TbY2Si6 (R-3m)

TbY2Si6 was built from YSi2 (P6/mmm) by replacing 33.3% of the Y by La in an ordered pattern, then replacing La by Tb.

How was it computed?
We optimised the atoms and lattice with plane-wave PBEsol in our DFT code, keeping the symmetry. We then ran the hybrid HSE06 (our DFT code) on the result.

Computing times, on virtual CPUs of a shared AMD EPYC server
Method | k-points | One run
PBEsol (our DFT code) | 6×6×6 | 54 s on 1 CPU
HSE06 (our DFT code) | 6×6×6 | 16 min on 8 CPUs
One run is the wall time to compute the 9-atom cell from scratch, at fixed geometry with those k-points, plus any analysis of its bands, orbitals and charges, which differs between methods.

PBEsol: This metal's shear constants change too much with the k-mesh or smearing to give. PBEsol: Without U the 4f levels lie too near the Fermi level. HSE06: An open 4f shell can settle in one of several states, which need not be the lowest. HSE06 tends to make a metal's bands too wide and its moments too large, so a GGA is often nearer to measurement. Bulk TbY2Si6 was computed with parallel spins. At its relaxed geometry under PBEsol, the lower of two antiparallel starts ends about 25 meV per magnetic atom lower, so the moment, gap and stability given are not the ground state's. A review of the runs doubts the spin moment per atom from WC (FLEUR), as the run may have ended in a false, metastable or unconverged electronic or spin state.

What does the calculation predict?
Property | Method and value
Formation energy (eV/atom) | PBEsol gives −0.647
Spin moment per atom (μB) | PBEsol gives 0.60, HSE06 gives 0.67
Volume per atom (Å³) | PBEsol gives 18.40
Bulk modulus (GPa) | PBEsol gives 92

It has no band gap in PBEsol. It has none in HSE06 either. All-electron WC in the program FLEUR disagrees on the spin moment per atom, giving 0.00 μB. r2SCAN-L in the program VASP has no result, as it failed a test of convergence.

What is known of its stability?
At 0 K, PBEsol finds no imaginary vibration at the zone centre.

Where are the atoms?
data_TbY2Si6
_symmetry_space_group_name_H-M 'R-3m'
_symmetry_Int_Tables_number 166
_cell_length_a 7.015
_cell_length_b 7.015
_cell_length_c 11.657
_cell_angle_alpha 90
_cell_angle_beta 90
_cell_angle_gamma 120
loop_
_atom_site_label
_atom_site_fract_x
_atom_site_fract_y
_atom_site_fract_z
Si1 0 0.3336 0.5
Tb1 0 0 0
Y1 0 0 0.3329